Magnetic moments of Cr2O3F (Amm2)

The starting structure is that of V2O3F (Amm2), with V replaced by Cr.

Method
VASP relaxed the atoms and the lattice in PBE+U, with PBE PAW potentials (O, F, Cr_pv), a 520 eV cutoff, Gaussian smearing of 0.05 eV, U = 3.7 eV on Cr d and 3×5×5 k-points along the computed cell's own vectors. r2SCAN was run once at that geometry, with no U, from the same starting spins. Its potential for Cr has the 3p shell in the core. The spins are collinear and spin–orbit coupling is left out, so no moment has an orbital part. An atom's moment is the part within a sphere round it, so the atoms' moments needn't add up to the cell's. In a test, such moments on V to Ni lay typically 0.2 to 0.4 μB from measured ordered moments. In a test, a search of spin orders like the one below ended with antiparallel spins for three in four known antiferromagnets, and with parallel ones for seven in eight ferromagnets.

Computing times, on virtual CPUs of a shared Intel Xeon server
Method | k-points | Work | Runs | Total CPU time
PBE+U (VASP) | 3×5×5 | 1 cell of 18 atoms, relaxed | 7 | 2.6 h
r2SCAN (VASP) | 3×5×5 | 1 cell of 18 atoms, fixed geometry | 1 | 51 min
A total includes any relaxation, mostly from another method's geometry, and further runs for band edges, spin states, other properties or references, whose cells and meshes can differ.

In a metal, r2SCAN tends to overstate moments. The PBE+U formation energy is against the pure elements, each relaxed by the same method but with no U on Cr. It includes the fitted corrections of Wang et al. (2021) that the Materials Project uses: −0.687 eV for each O, −0.462 eV for each F and −1.999 eV for each Cr. In a test on known compounds, such values lay typically 0.05 eV per atom from measured enthalpies, and over 0.18 in one case of ten. It doesn't show whether the crystal is stable against other compounds.

Structure
The crystal is orthorhombic, Amm2 (No. 38), with a = 9.012 Å, b = 6.344 Å, c = 6.676 Å. These and the sites are of the conventional cell, and the computed one has 18 atoms.

Element | Site | Position | Spin moment in PBE+U (μB) | Spin moment in r2SCAN (μB)
O | 4c | 0.1678, 0, 0.8097 | −0.14 | −0.08
O | 8f | 0.3356, 0.1942, 0.4973 | −0.18 | −0.11
O | 4d | 0, 0.3019, 0.0077 | −0.20 | −0.13
O | 2b | 1/2, 0, 0.1867 | −0.18 | −0.11
F | 2b | 1/2, 0, 0.7996 | −0.01 | 0.00
F | 4c | 0.1673, 0, 0.1990 | −0.01 | 0.00
Cr | 4c | 1/3, 0, 0.9994 | 2.81 | 2.70
Cr | 2a | 0, 0, 0.9820 | 2.70 | 2.59
Cr | 2b | 1/2, 0, 0.4639 | 2.56 | 2.43
Cr | 4c | 0.1678, 0, 0.5235 | 2.76 | 2.62

Results
Net spin moment of the 18-atom cell: PBE+U gives 15.00 μB, r2SCAN gives 15.00 μB
Formation energy: PBE+U gives −2.320 eV/atom
Volume: PBE+U gives 10.60 Å³ per atom

In PBE+U the state given has parallel spins, and no gap or one of under 0.1 eV. Its spins started with sizes of 4 μB on Cr. The crystal was first relaxed from a start with parallel spins, and two other patterns of signs were then tried at that geometry. The first state is the one given. The nearest other had antiparallel spins that don't cancel, with a net moment of 0.97 μB for this cell, and lay 142 meV per atom of Cr above it. An order that wasn't tried may lie lower. The relaxation kept the symmetry of the atoms and their starting spins. Any distortions of under 0.02 Å were then averaged out.